Ti3V2Hf3 (Immm)

This crystal was modelled from Ti3V2Mn3 (Immm) by replacing Mn by Hf.

Structure relaxed by r2SCAN in the program VASP. Relaxed separately: PBEsol (VASP) and the machine-learned potential MACE-MPA-0.

Computing times, on virtual CPUs of a shared Intel Xeon server
Method | k-points | One run
r2SCAN (VASP) | 13×13×13 | 10 min on 16 CPUs
PBEsol (VASP) | 13×13×13 | 2.7 min on 16 CPUs
MACE-MPA-0 | n/a | under 1 s on 1 CPU
One run is the wall time to compute the 8-atom cell from scratch, at fixed geometry with those k-points, plus any analysis of its bands, orbitals and charges, which differs between methods.

A machine-learned potential finds that this structure, once disturbed, distorts and gains at least 36 meV per atom. The density of states is a broadened average over interpolated bands, and can be 20% or more from the value at the Fermi level itself.

data_Ti3V2Hf3
_symmetry_space_group_name_H-M 'Immm'
_symmetry_Int_Tables_number 71
_cell_length_a 3.342
_cell_length_b 4.608
_cell_length_c 18.682
_cell_angle_alpha 90
_cell_angle_beta 90
_cell_angle_gamma 90
loop_
_atom_site_label
_atom_site_fract_x
_atom_site_fract_y
_atom_site_fract_z
Ti1 0 0 0
Ti2 0 0.5 0.1444
V1 0 0 0.2483
Hf1 0 0 0.5
Hf2 0.5 0 0.131

Formation energy (eV/atom): r2SCAN gives 0.192, PBEsol gives 0.155, MACE-MPA-0 gives 0.143
Volume per atom (Å³): r2SCAN gives 17.98, PBEsol gives 17.33, MACE-MPA-0 gives 18.13
Bulk modulus (GPa): MACE-MPA-0 gives 95
Density of states at E_F (states/eV per atom): r2SCAN gives 1.84, PBEsol gives 1.82

It has no band gap in r2SCAN, and the states at the Fermi level are mainly Ti d, V d and Hf d.

At 0 K, MACE-MPA-0 finds it unstable, with imaginary vibration at the zone centre (down to 46i cm⁻¹). In r2SCAN it is unstable against its elements.